Relaxed structures: InVO4

In InVO4, one In atom in 4 was replaced by Ni, Ag or Te. All runs used one cell of 24 atoms, in which the atoms and the lattice relaxed.

Ni substituting for In in InVO4 (P2/c), 1 in 4, spin-polarized, relaxed in r2SCAN (our DFT code):
24
Lattice="-4.4924 0 -4.9806 4.7951 0 -4.8461 -4.6438 -5.6173 -0.0673" pbc="T T T"
V -2.057 -3.824 -8.632
In 0.233 -1.056 -8.505
O -5.558 -4.849 -7.923
O -1.166 -2.318 -7.637
O -3.155 -3.485 -7.077
O 1.362 -0.661 -6.74
Ni -4.455 -4.557 -6.209
V -2.16 -1.796 -6.133
O -0.983 -0.661 -5.543
O 3.656 -0.726 -5.362
O -5.754 -3.485 -5.341
O -1.155 -3.324 -5.156
O -3.144 -2.185 -4.687
O 1.544 -2.318 -4.646
O -7.984 -4.934 -4.479
O -3.351 -4.849 -4.495
In 0.145 -1.056 -3.778
V -2.208 -3.815 -3.719
O -5.72 -4.934 -3.093
O -1.272 -2.185 -2.75
O -3.262 -3.324 -2.282
O 1.215 -0.726 -1.94
In -4.606 -4.547 -1.296
V -2.257 -1.796 -1.305

Ni substituting for In in InVO4 (P2/c), 1 in 4, spin-polarized, relaxed in PBEsol (our DFT code) (doubtful):
24
Lattice="-4.4228 0 -4.8925 4.8282 0 -4.8572 -4.6255 -5.5942 -0.0176" pbc="T T T"
V -1.958 -3.823 -8.54
In 0.352 -1.083 -8.414
O -5.416 -4.781 -7.687
O -1.067 -2.325 -7.553
O -3.033 -3.445 -6.993
O 1.443 -0.645 -6.671
Ni -4.372 -4.632 -6.111
V -2.124 -1.814 -6.106
O -0.936 -0.645 -5.516
O 3.705 -0.687 -5.323
O -5.711 -3.445 -5.23
O -1.069 -3.287 -5.057
O 1.574 -2.325 -4.634
O -3.068 -2.192 -4.623
O -3.328 -4.781 -4.536
O -7.936 -4.942 -4.34
In 0.155 -1.083 -3.773
V -2.161 -3.767 -3.665
O -5.636 -4.942 -3.025
O -1.254 -2.192 -2.707
O -3.252 -3.287 -2.273
O 1.224 -0.687 -1.972
In -4.575 -4.505 -1.236
V -2.197 -1.814 -1.224

Ni substituting for In in InVO4 (P2/c), 1 in 4, spin-polarized, relaxed in r2SCAN+rVV10 (our DFT code):
24
Lattice="-4.4785 0 -4.9647 4.7904 0 -4.8398 -4.6344 -5.5911 -0.0625" pbc="T T T"
V -2.044 -3.81 -8.61
In 0.245 -1.056 -8.484
O -5.537 -4.829 -7.895
O -1.151 -2.311 -7.617
O -3.141 -3.465 -7.06
O 1.364 -0.648 -6.722
Ni -4.439 -4.541 -6.19
V -2.15 -1.787 -6.12
O -0.974 -0.648 -5.533
O -5.738 -3.465 -5.321
O 3.654 -0.716 -5.35
O -1.14 -3.301 -5.138
O -3.134 -2.179 -4.677
O 1.541 -2.311 -4.638
O -7.965 -4.921 -4.461
O -3.342 -4.829 -4.485
In 0.145 -1.056 -3.772
V -2.2 -3.796 -3.708
O -5.705 -4.921 -3.08
O -1.266 -2.179 -2.739
O -3.26 -3.301 -2.278
O 1.214 -0.716 -1.941
In -4.595 -4.522 -1.288
V -2.251 -1.787 -1.296

Ag substituting for In in InVO4 (P2/c), 1 in 4, relaxed in r2SCAN (our DFT code):
24
Lattice="-4.5073 0 -4.91 4.9659 0 -4.9164 -4.7366 -5.6923 0.0032" pbc="T T T"
V -1.967 -3.897 -8.597
In 0.4 -1.124 -8.582
O -5.54 -4.906 -7.839
O -1.014 -2.298 -7.59
O -2.982 -3.409 -7.152
O 1.554 -0.77 -6.847
V -2.105 -1.835 -6.154
Ag -4.45 -4.632 -6.138
O -0.981 -0.77 -5.436
O 3.806 -0.699 -5.431
O -5.918 -3.409 -5.125
O -1.126 -3.399 -5.123
O -3.137 -2.277 -4.677
O 1.587 -2.298 -4.693
O -8.097 -4.999 -4.361
O -3.36 -4.906 -4.437
V -2.196 -3.789 -3.683
In 0.173 -1.124 -3.701
O -5.768 -4.999 -2.999
O -1.256 -2.277 -2.689
O -3.266 -3.399 -2.244
O 1.275 -0.699 -1.942
In -4.679 -4.559 -1.225
V -2.288 -1.835 -1.212

Ag substituting for In in InVO4 (P2/c), 1 in 4, relaxed in PBEsol (our DFT code):
24
Lattice="-4.4977 0 -4.9124 4.9392 0 -4.9039 -4.7184 -5.6812 -0.0042" pbc="T T T"
V -1.973 -3.871 -8.591
In 0.379 -1.116 -8.57
O -5.544 -4.914 -7.851
O -1.033 -2.306 -7.593
O -2.992 -3.393 -7.129
O 1.529 -0.757 -6.828
Ag -4.442 -4.649 -6.139
V -2.115 -1.841 -6.144
O -0.977 -0.757 -5.443
O 3.788 -0.695 -5.431
O -5.893 -3.393 -5.149
O -1.13 -3.378 -5.128
O -3.133 -2.277 -4.668
O 1.585 -2.306 -4.677
O -8.079 -4.981 -4.356
O -3.341 -4.914 -4.428
V -2.194 -3.789 -3.683
In 0.173 -1.116 -3.7
O -5.745 -4.981 -3.018
O -1.254 -2.277 -2.699
O -3.257 -3.378 -2.238
O 1.261 -0.695 -1.927
In -4.663 -4.551 -1.231
V -2.272 -1.841 -1.222

Ag substituting for In in InVO4 (P2/c), 1 in 4, relaxed in r2SCAN+rVV10 (our DFT code):
24
Lattice="-4.493 0 -4.9014 4.9505 0 -4.908 -4.7217 -5.6574 0.0033" pbc="T T T"
V -1.961 -3.87 -8.582
In 0.396 -1.119 -8.567
O -5.529 -4.895 -7.831
O -1.01 -2.291 -7.574
O -2.984 -3.381 -7.137
O 1.548 -0.751 -6.834
Ag -4.436 -4.617 -6.128
V -2.102 -1.823 -6.14
O -0.976 -0.751 -5.427
O 3.795 -0.683 -5.425
O -5.887 -3.381 -5.119
O -1.118 -3.369 -5.112
O -3.132 -2.267 -4.67
O 1.582 -2.291 -4.688
O -8.072 -4.974 -4.351
O -3.342 -4.895 -4.424
V -2.189 -3.773 -3.677
In 0.176 -1.119 -3.695
O -5.75 -4.974 -2.996
O -1.246 -2.267 -2.684
O -3.26 -3.369 -2.242
O 1.27 -0.683 -1.936
In -4.665 -4.526 -1.223
V -2.276 -1.823 -1.214

Ag substituting for In in InVO4 (P2/c), 1 in 4, relaxed in LDA (SIESTA):
24
Lattice="-4.4643 0 -4.8986 4.9028 0 -4.8905 -4.6836 -5.6121 -0.0041" pbc="T T T"
V -1.958 -3.819 -8.567
In 0.367 -1.118 -8.543
O -5.531 -4.904 -7.857
O -1.029 -2.303 -7.56
O -2.993 -3.329 -7.107
O 1.515 -0.709 -6.804
Ag -4.41 -4.598 -6.122
V -2.108 -1.817 -6.116
O -0.967 -0.709 -5.433
O 3.761 -0.666 -5.427
O -5.826 -3.329 -5.137
O -1.113 -3.305 -5.107
O -3.12 -2.265 -4.658
O 1.577 -2.303 -4.676
O -3.288 -4.904 -4.388
O -8.02 -4.933 -4.335
V -2.177 -3.756 -3.673
In 0.181 -1.118 -3.693
O -5.702 -4.933 -3.02
O -1.235 -2.265 -2.688
O -3.242 -3.305 -2.238
O 1.251 -0.666 -1.91
In -4.629 -4.475 -1.228
V -2.247 -1.817 -1.23

Te substituting for In in InVO4 (P2/c), 1 in 4, spin-polarized, relaxed in r2SCAN (our DFT code):
24
Lattice="-4.5321 -0.0686 -5.0166 5.0362 -0.0086 -5.0625 -4.8196 -5.6488 -0.0218" pbc="T T T"
V -1.96 -3.911 -8.955
In 0.371 -1.212 -8.901
O -5.449 -5.002 -8.104
O -1.057 -2.306 -7.77
O -3.106 -3.492 -7.438
O 1.426 -0.638 -7.09
O -3.246 -0.829 -6.919
Te -4.348 -4.668 -6.577
V -1.993 -1.886 -6.295
O 3.85 -0.674 -5.651
O -0.965 -0.789 -5.527
O -1.215 -3.426 -5.324
O -5.977 -3.359 -5.214
O -3.215 -2.376 -4.786
O 1.532 -2.245 -4.835
O -8.119 -5.005 -4.57
O -3.26 -5.03 -4.268
V -2.346 -3.708 -3.788
In 0.172 -1.157 -3.689
O -5.85 -4.957 -3.112
O -1.285 -2.302 -2.742
O -3.332 -3.371 -2.258
In -4.803 -4.553 -1.285
V -2.352 -1.888 -1.183

Te substituting for In in InVO4 (P2/c), 1 in 4, spin-polarized, relaxed in PBEsol (our DFT code):
24
Lattice="-4.5206 -0.0504 -4.997 5.0165 -0.0079 -5.0365 -4.7937 -5.6186 -0.014" pbc="T T T"
V -1.964 -3.867 -8.886
In 0.395 -1.179 -8.84
O -5.433 -4.956 -8.042
O -1.064 -2.284 -7.763
O -3.094 -3.44 -7.376
O 1.436 -0.639 -7.012
O -3.244 -0.786 -6.891
Te -4.359 -4.62 -6.467
V -2.006 -1.863 -6.279
O 3.82 -0.692 -5.621
O -0.939 -0.759 -5.525
O -1.194 -3.396 -5.298
O -5.973 -3.351 -5.237
O -3.201 -2.357 -4.786
O 1.545 -2.248 -4.797
O -8.11 -4.981 -4.516
O -3.267 -5.005 -4.273
V -2.301 -3.7 -3.789
In 0.175 -1.139 -3.686
O -5.821 -4.919 -3.093
O -1.294 -2.273 -2.731
O -3.31 -3.322 -2.241
In -4.754 -4.515 -1.276
V -2.342 -1.885 -1.194

Te substituting for In in InVO4 (P2/c), 1 in 4, spin-polarized, relaxed in r2SCAN+rVV10 (our DFT code):
24
Lattice="-4.5139 -0.0569 -4.9929 5.0323 -0.0117 -5.0532 -4.7999 -5.6056 -0.0095" pbc="T T T"
V -1.934 -3.879 -8.912
In 0.393 -1.202 -8.869
O -5.425 -4.959 -8.06
O -1.039 -2.286 -7.743
O -3.083 -3.447 -7.404
O 1.434 -0.622 -7.058
O -3.225 -0.796 -6.893
Te -4.33 -4.612 -6.526
V -1.982 -1.858 -6.271
O 3.849 -0.661 -5.632
O -0.945 -0.759 -5.51
O -1.19 -3.389 -5.293
O -5.946 -3.325 -5.182
O -3.196 -2.356 -4.777
O 1.529 -2.247 -4.829
O -8.091 -4.976 -4.528
O -3.241 -5.006 -4.267
V -2.319 -3.69 -3.772
In 0.183 -1.152 -3.682
O -5.823 -4.925 -3.083
O -1.27 -2.287 -2.722
O -3.321 -3.338 -2.255
In -4.778 -4.508 -1.263
V -2.348 -1.867 -1.179
